Relaxed structures: CdZn2Se3

The Zn and Cd atoms of CdZn2Se3 were arranged in different patterns on the sites that they share. All patterns used one cell of 12 atoms with 6 of these sites, and the atoms and the lattice relaxed.

CdZn2Se3 (P3m1), P3m1 order with 33% unlike pairs, relaxed in r2SCAN:
{"group": "P3m1", "cell": {"a": 4.097, "c": 20.385}, "sites": [["Cd", "1b", "1/3", "2/3", 0.327], ["Cd", "1b", "1/3", "2/3", 0.6679], ["Se", "1b", "1/3", "2/3", 0.1974], ["Se", "1b", "1/3", "2/3", 0.5383], ["Se", "1b", "1/3", "2/3", 0.8793], ["Se", "1c", "2/3", "1/3", 0.0383], ["Se", "1c", "2/3", "1/3", 0.3802], ["Se", "1c", "2/3", "1/3", 0.7212], ["Zn", "1b", "1/3", "2/3", 0.9999], ["Zn", "1c", "2/3", "1/3", 0.1589], ["Zn", "1c", "2/3", "1/3", 0.5003], ["Zn", "1c", "2/3", "1/3", 0.8413]]}

CdZn2Se3 (P3m1), P3m1 order with 33% unlike pairs, relaxed in PBE:
{"group": "P3m1", "cell": {"a": 4.147, "c": 20.582}, "sites": [["Cd", "1b", "1/3", "2/3", 0.3274], ["Cd", "1b", "1/3", "2/3", 0.6681], ["Se", "1b", "1/3", "2/3", 0.1977], ["Se", "1b", "1/3", "2/3", 0.5384], ["Se", "1b", "1/3", "2/3", 0.879], ["Se", "1c", "2/3", "1/3", 0.0384], ["Se", "1c", "2/3", "1/3", 0.3799], ["Se", "1c", "2/3", "1/3", 0.7206], ["Zn", "1b", "1/3", "2/3", 0.9999], ["Zn", "1c", "2/3", "1/3", 0.1593], ["Zn", "1c", "2/3", "1/3", 0.5003], ["Zn", "1c", "2/3", "1/3", 0.841]]}

CdZn2Se3 (P63mc), relaxed in r2SCAN:
{"group": "P6_3mc", "cell": {"a": 4.097, "c": 20.383}, "sites": [["Cd", "2b", "1/3", "2/3", 0.6632], ["Se", "2b", "1/3", "2/3", 0.2164], ["Se", "2b", "1/3", "2/3", 0.5336], ["Se", "2b", "1/3", "2/3", 0.8745], ["Zn", "2b", "1/3", "2/3", 0.3365], ["Zn", "2b", "1/3", "2/3", 0.9951]]}

CdZn2Se3 (P63mc), relaxed in PBE:
{"group": "P6_3mc", "cell": {"a": 4.147, "c": 20.581}, "sites": [["Cd", "2b", "1/3", "2/3", 0.6635], ["Se", "2b", "1/3", "2/3", 0.2159], ["Se", "2b", "1/3", "2/3", 0.5338], ["Se", "2b", "1/3", "2/3", 0.8744], ["Zn", "2b", "1/3", "2/3", 0.3364], ["Zn", "2b", "1/3", "2/3", 0.9953]]}

CdZn2Se3 (P3m1), P3m1 order with 17% unlike pairs, relaxed in r2SCAN:
{"group": "P3m1", "cell": {"a": 4.096, "c": 20.396}, "sites": [["Cd", "1a", 0, 0, 0.1553], ["Cd", "1c", "2/3", "1/3", 0.3378], ["Se", "1a", 0, 0, 0.0258], ["Se", "1a", 0, 0, 0.3909], ["Se", "1a", 0, 0, 0.7079], ["Se", "1c", "2/3", "1/3", 0.2088], ["Se", "1c", "2/3", "1/3", 0.5489], ["Se", "1c", "2/3", "1/3", 0.8668], ["Zn", "1a", 0, 0, 0.5109], ["Zn", "1a", 0, 0, 0.8284], ["Zn", "1c", "2/3", "1/3", 0.6694], ["Zn", "1c", "2/3", "1/3", 0.9873]]}

CdZn2Se3 (P3m1), P3m1 order with 17% unlike pairs, relaxed in PBE:
{"group": "P3m1", "cell": {"a": 4.147, "c": 20.592}, "sites": [["Cd", "1a", 0, 0, 0.156], ["Cd", "1c", "2/3", "1/3", 0.3378], ["Se", "1a", 0, 0, 0.0263], ["Se", "1a", 0, 0, 0.3901], ["Se", "1a", 0, 0, 0.7078], ["Se", "1c", "2/3", "1/3", 0.2087], ["Se", "1c", "2/3", "1/3", 0.5485], ["Se", "1c", "2/3", "1/3", 0.867], ["Zn", "1a", 0, 0, 0.5105], ["Zn", "1a", 0, 0, 0.8286], ["Zn", "1c", "2/3", "1/3", 0.6693], ["Zn", "1c", "2/3", "1/3", 0.9879]]}
